Relaxed structures: Pb6SSe2Te3

One point defect at a time was put into Pb6SSe2Te3: Se-on-Te antisite (site 1 of 3); Pb vacancy (site 4 of 6). The perfect cell has 36 atoms. Its lattice was held, and the atoms relaxed.

Pb6SSe2Te3 (P3m1), relaxed in r2SCAN:
{"group": "P3m1", "cell": {"a": 4.47, "c": 21.882}, "sites": [["Pb", "1a", 0, 0, 0.4957], ["Pb", "1a", 0, 0, 0.9997], ["Pb", "1b", "1/3", "2/3", 0.3167], ["Pb", "1b", "1/3", "2/3", 0.8535], ["Pb", "1c", "2/3", "1/3", 0.1585], ["Pb", "1c", "2/3", "1/3", 0.6744], ["S", "1c", "2/3", "1/3", 0.9266], ["Se", "1a", 0, 0, 0.2387], ["Se", "1b", "1/3", "2/3", 0.0797], ["Te", "1a", 0, 0, 0.7641], ["Te", "1b", "1/3", "2/3", 0.5855], ["Te", "1c", "2/3", "1/3", 0.407]]}

Pb6SSe2Te3 (P3m1), relaxed in PBEsol:
{"group": "P3m1", "cell": {"a": 4.41, "c": 21.605}, "sites": [["Pb", "1a", 0, 0, 0.0004], ["Pb", "1a", 0, 0, 0.5043], ["Pb", "1b", "1/3", "2/3", 0.1458], ["Pb", "1b", "1/3", "2/3", 0.6836], ["Pb", "1c", "2/3", "1/3", 0.3252], ["Pb", "1c", "2/3", "1/3", 0.8417], ["S", "1c", "2/3", "1/3", 0.0735], ["Se", "1a", 0, 0, 0.7615], ["Se", "1b", "1/3", "2/3", 0.9205], ["Te", "1a", 0, 0, 0.2358], ["Te", "1b", "1/3", "2/3", 0.4145], ["Te", "1c", "2/3", "1/3", 0.5932]]}

A neutral Se-on-Te antisite (site 1 of 3) in Pb6SSe2Te3 (P3m1), 36-atom cell, relaxed in r2SCAN:
{"group": "P31m", "cell": {"a": 7.743, "c": 21.882}, "sites": [["Pb", "1a", 0, 0, 0.1566], ["Pb", "1a", 0, 0, 0.6694], ["Pb", "2b", "1/3", "2/3", 0.1588], ["Pb", "2b", "1/3", "2/3", 0.6716], ["Pb", "3c", 0, 0.3277, 0.3176], ["Pb", "3c", 0, 0.3354, 0.851], ["Pb", "3c", 0, 0.6682, 0.9981], ["Pb", "3c", 0, 0.6814, 0.4908], ["S", "1a", 0, 0, 0.9295], ["S", "2b", "1/3", "2/3", 0.9289], ["Se", "1a", 0, 0, 0.41], ["Se", "3c", 0, 0.3297, 0.0829], ["Se", "3c", 0, 0.6586, 0.2429], ["Te", "2b", "1/3", "2/3", 0.4086], ["Te", "3c", 0, 0.3377, 0.5849], ["Te", "3c", 0, 0.6678, 0.7646]]}

A neutral Se-on-Te antisite (site 1 of 3) in Pb6SSe2Te3 (P3m1), 36-atom cell, relaxed in PBEsol:
{"group": "P31m", "cell": {"a": 7.639, "c": 21.605}, "sites": [["Pb", "1a", 0, 0, 0.1595], ["Pb", "1a", 0, 0, 0.6711], ["Pb", "2b", "1/3", "2/3", 0.1601], ["Pb", "2b", "1/3", "2/3", 0.6738], ["Pb", "3c", 0, 0.3239, 0.3193], ["Pb", "3c", 0, 0.3345, 0.8535], ["Pb", "3c", 0, 0.6672, 0], ["Pb", "3c", 0, 0.6791, 0.4925], ["S", "1a", 0, 0, 0.9266], ["S", "2b", "1/3", "2/3", 0.9267], ["Se", "1a", 0, 0, 0.4066], ["Se", "3c", 0, 0.3312, 0.0808], ["Se", "3c", 0, 0.661, 0.2409], ["Te", "2b", "1/3", "2/3", 0.4074], ["Te", "3c", 0, 0.3397, 0.5834], ["Te", "3c", 0, 0.6686, 0.7632]]}

A neutral Pb vacancy (site 4 of 6) in Pb6SSe2Te3 (P3m1), 36-atom cell, relaxed in r2SCAN:
{"group": "P31m", "cell": {"a": 7.743, "c": 21.882}, "sites": [["Pb", "1a", 0, 0, 0.0003], ["Pb", "2b", "1/3", "2/3", 0.0005], ["Pb", "2b", "1/3", "2/3", 0.4937], ["Pb", "3c", 0, 0.3271, 0.1613], ["Pb", "3c", 0, 0.3376, 0.6689], ["Pb", "3c", 0, 0.6578, 0.3221], ["Pb", "3c", 0, 0.6706, 0.8518], ["S", "3c", 0, 0.3316, 0.9265], ["Se", "1a", 0, 0, 0.2373], ["Se", "2b", "1/3", "2/3", 0.2392], ["Se", "3c", 0, 0.6661, 0.0796], ["Te", "1a", 0, 0, 0.7642], ["Te", "2b", "1/3", "2/3", 0.7626], ["Te", "3c", 0, 0.3321, 0.4079], ["Te", "3c", 0, 0.6648, 0.5854]]}

A neutral Pb vacancy (site 4 of 6) in Pb6SSe2Te3 (P3m1), 36-atom cell, relaxed in PBEsol:
{"group": "P31m", "cell": {"a": 7.639, "c": 21.605}, "sites": [["Pb", "1a", 0, 0, 0.0002], ["Pb", "2b", "1/3", "2/3", 0.0002], ["Pb", "2b", "1/3", "2/3", 0.4941], ["Pb", "3c", 0, 0.3281, 0.1612], ["Pb", "3c", 0, 0.3378, 0.6692], ["Pb", "3c", 0, 0.658, 0.3219], ["Pb", "3c", 0, 0.6701, 0.8522], ["S", "3c", 0, 0.3325, 0.9263], ["Se", "1a", 0, 0, 0.2387], ["Se", "2b", "1/3", "2/3", 0.239], ["Se", "3c", 0, 0.6661, 0.0796], ["Te", "1a", 0, 0, 0.7632], ["Te", "2b", "1/3", "2/3", 0.7627], ["Te", "3c", 0, 0.3285, 0.4083], ["Te", "3c", 0, 0.6673, 0.5846]]}
